Ta2AsPO10 (C2)

Ta2AsPO10 was built from VPO5 (C2/c) by replacing V by Ta, then replacing 50% of the P by As in an ordered pattern.

Method
VASP relaxed the cell in r2SCAN, with PBE PAW potentials (O, P, As, Ta_pv), a 520 eV cutoff, Gaussian smearing of 0.02 eV. That geometry also served for the hybrid r2SCANh (VASP). A copy was also relaxed with PBEsol (VASP).

Computing times, on virtual CPUs of a shared server
Method | k-points | One run
r2SCAN (VASP) | 5×5×4 | not given
r2SCAN (GPAW) | 5×5×4 | 22 min on 8 CPUs
PBEsol (VASP) | 5×5×4 | not given
TPSS (VASP) | 5×5×4 | not given
r2SCANh (VASP) | 3×3×2 | not given
One run is the wall time to compute the 14-atom cell from scratch, at fixed geometry with those k-points, plus any analysis of its bands, orbitals and charges, which differs between methods.

The r2SCANh k-mesh misses a band edge, which was reached by a step of 0.24 eV along the r2SCAN bands. The formation energy's elemental references include orthorhombic P.

Properties
Property | Method and value
Band gap (eV) | r2SCAN gives 4.16, r2SCANh gives 5.01, PBEsol gives 3.64
Formation energy (eV/atom) | r2SCAN gives −2.532, PBEsol gives −2.371
Volume per atom (Å³) | r2SCAN gives 13.09, PBEsol gives 13.32
Harmonic-mean electron mass (m_e) | r2SCAN gives 0.891, PBEsol gives 0.889

In r2SCAN the valence edge is mainly O p; the conduction edge is mainly Ta d.

Stability
At 0 K, the machine-learned potential MACE-MPA-0 finds no imaginary vibration in a supercell of 56 atoms. Its r2SCAN energy of mixing from TaPO5 and TaAsO5 in the C2/c structure is +4 meV/atom.

Structure
data_Ta2AsPO10
_symmetry_space_group_name_H-M 'C2'
_symmetry_Int_Tables_number 5
_cell_length_a 7.588
_cell_length_b 7.435
_cell_length_c 7.469
_cell_angle_alpha 90
_cell_angle_beta 119.59
_cell_angle_gamma 90
loop_
_atom_site_label
_atom_site_fract_x
_atom_site_fract_y
_atom_site_fract_z
O1 0.4855 0.2448 0.3062
O2 0.0001 0.2616 0.1686
O3 0.1881 0.4995 0.0946
O4 0.2056 0.4852 0.5955
O5 0 0.9409 0
O6 0 0.071 0.5
As1 0 0.6163 0.5
P1 0 0.3809 0
Ta1 0.0082 0.0043 0.7542